Relaxed structures: Ni2GaSb

In Ni2GaSb, every Ni atom was replaced by Fe, Pd or Pt. Each began in the structure of Ni2GaSb, and the atoms and the lattice relaxed within its symmetry.

Pd2GaSb (Pmn21), held on the lattice of Ni2GaSb, relaxed in PBEsol (VASP):
{"group": "Pmn2_1", "cell": {"a": 3.666, "b": 5.514, "c": 5.832}, "sites": [["Ga", "2a", 0, 0.4254, 0.0998], ["Pd", "2a", 0, 0.2824, 0.6728], ["Pd", "2a", 0, 0.756, 0.8214], ["Sb", "2a", 0, 0.9162, 0.406]]}
